Relaxed structures: MoAl

Films of MoAl with (001) faces were cut to different thicknesses. Each has the bulk's composition, and bare surfaces. The in-plane lattice was held at the bulk's, and all atoms relaxed.

MoAl (Fd-3m), relaxed in r2SCAN:
{"group": "Fd-3m", "origin": 2, "cell": {"a": 6.199}, "sites": [["Al", "8b", 0.125, 0.125, 0.625], ["Mo", "8a", 0.125, 0.125, 0.125]]}

MoAl (Fd-3m), relaxed in PBEsol:
{"group": "Fd-3m", "origin": 2, "cell": {"a": 6.175}, "sites": [["Al", "8b", 0.125, 0.125, 0.625], ["Mo", "8a", 0.125, 0.125, 0.125]]}

The (001) surface of MoAl (Fd-3m), 4.6 Å film, relaxed in r2SCAN:
6
Lattice="4.3833 0 0 0 4.3833 0 0 0 16.0874" pbc="T T F"
Al 2.192 0 6.501
Mo 0 2.192 6.508
Mo 0 0 8.044
Al 2.192 2.192 8.044
Mo 2.192 0 9.579
Al 0 2.192 9.587

The (001) surface of MoAl (Fd-3m), 4.6 Å film, relaxed in PBEsol:
6
Lattice="4.3662 0 0 0 4.3662 0 0 0 16.0874" pbc="T T F"
Al 2.183 0 6.483
Mo 0 2.183 6.515
Mo 0 0 8.044
Al 2.183 2.183 8.044
Mo 2.183 0 9.573
Al 0 2.183 9.604

The (001) surface of MoAl (Fd-3m), 6.2 Å film, relaxed in r2SCAN:
8
Lattice="4.3833 0 0 0 4.3833 0 0 0 17.6311" pbc="T T F"
Al 2.192 0 6.455
Mo 0 2.192 6.606
Mo 0 0 7.955
Al 2.192 2.192 8.079
Al 0 2.192 9.552
Mo 2.192 0 9.676
Mo 2.192 2.192 11.025
Al 0 0 11.176

The (001) surface of MoAl (Fd-3m), 6.2 Å film, relaxed in PBEsol:
8
Lattice="4.3662 0 0 0 4.3662 0 0 0 17.6311" pbc="T T F"
Al 2.183 0 6.443
Mo 0 2.183 6.615
Mo 0 0 7.959
Al 2.183 2.183 8.083
Al 0 2.183 9.548
Mo 2.183 0 9.673
Mo 2.183 2.183 11.016
Al 0 0 11.188

The (001) surface of MoAl (Fd-3m), 7.7 Å film, relaxed in r2SCAN:
10
Lattice="4.3833 0 0 0 4.3833 0 0 0 19.1748" pbc="T T F"
Al 2.192 0 6.449
Mo 0 2.192 6.559
Mo 0 0 8.007
Al 2.192 2.192 8.04
Mo 2.192 0 9.587
Al 0 2.192 9.587
Al 0 0 11.135
Mo 2.192 2.192 11.168
Mo 0 2.192 12.616
Al 2.192 0 12.726

The (001) surface of MoAl (Fd-3m), 7.7 Å film, relaxed in PBEsol:
10
Lattice="4.3662 0 0 0 4.3662 0 0 0 19.1748" pbc="T T F"
Al 2.183 0 6.433
Mo 0 2.183 6.574
Mo 0 0 8.014
Al 2.183 2.183 8.045
Mo 2.183 0 9.587
Al 0 2.183 9.587
Al 0 0 11.13
Mo 2.183 2.183 11.161
Mo 0 2.183 12.601
Al 2.183 0 12.742

The (001) surface of MoAl (Fd-3m), 9.3 Å film, relaxed in r2SCAN:
12
Lattice="4.3833 0 0 0 4.3833 0 0 0 20.7185" pbc="T T F"
Al 2.192 0 6.446
Mo 0 2.192 6.587
Mo 0 0 7.975
Al 2.192 2.192 8.042
Al 0 2.192 9.542
Mo 2.192 0 9.651
Mo 2.192 2.192 11.067
Al 0 0 11.177
Al 2.192 0 12.677
Mo 0 2.192 12.744
Mo 0 0 14.132
Al 2.192 2.192 14.273

The (001) surface of MoAl (Fd-3m), 9.3 Å film, relaxed in PBEsol:
12
Lattice="4.3662 0 0 0 4.3662 0 0 0 20.7185" pbc="T T F"
Al 2.183 0 6.44
Mo 0 2.183 6.6
Mo 0 0 7.985
Al 2.183 2.183 8.052
Al 0 2.183 9.545
Mo 2.183 0 9.653
Mo 2.183 2.183 11.066
Al 0 0 11.174
Al 2.183 0 12.666
Mo 0 2.183 12.733
Mo 0 0 14.118
Al 2.183 2.183 14.279
